TaSbS5 (I4mm)

TaSbS5 was derived from TaNbO5 (I4mm; itself made from Ta2O5 by substitution) by replacing Nb by Sb, then replacing O by S.

We optimised the atoms and lattice with plane-wave PBEsol in VASP, keeping the symmetry. For comparison we relaxed it with the machine-learned potential SevenNet-l3i5.

Computing times, on virtual CPUs of a shared server
Method | k-points | One run
PBEsol (VASP) | 7×7×7 | 2.3 min on 2 CPUs
SCAN (VASP) | 7×7×7 | 9.2 min on 2 CPUs
SevenNet-l3i5 | n/a | under 1 s on 1 CPU
One run is the wall time to compute the 7-atom cell from scratch, at fixed geometry with those k-points, plus any analysis of its bands, orbitals and charges, which differs between methods.

An atom moved by 1.6 Å as the cell relaxed, so its bonds may not be those that it was built with. A machine-learned potential finds that this structure, once disturbed, distorts and gains at least 284 meV per atom. The density of states is a broadened average over interpolated bands, and can be 20% or more from the value at the Fermi level itself. The formation energy's elemental references include the S8 molecule.

{"space_group": "I4mm (No. 107)", "abc_angstrom": [6.059, 6.059, 12.569], "angles": [90, 90, 90], "sites": [["S", "2a", 0, 0, 0.0288], ["S", "8c", 0.2567, 0.2567, 0.2772], ["Sb", "2a", 0, 0, 0.6618], ["Ta", "2a", 0, 0, 0.2008]]}

Method | Formation energy (eV/atom) | Volume per atom (Å³) | Density of states at E_F (states/eV per atom) | Highest phonon at Γ (cm⁻¹)
PBEsol | −0.148 | 32.96 | 0.42 | n/a
SevenNet-l3i5 | −0.114 | 37.76 | n/a | 499

It has no band gap in PBEsol, and the states at the Fermi level are mainly S p.

At 0 K, local-orbital PBE in the program CP2K finds no imaginary vibration at the zone centre, though SevenNet-l3i5 finds it unstable, with imaginary vibration at the zone centre (down to 76i cm⁻¹).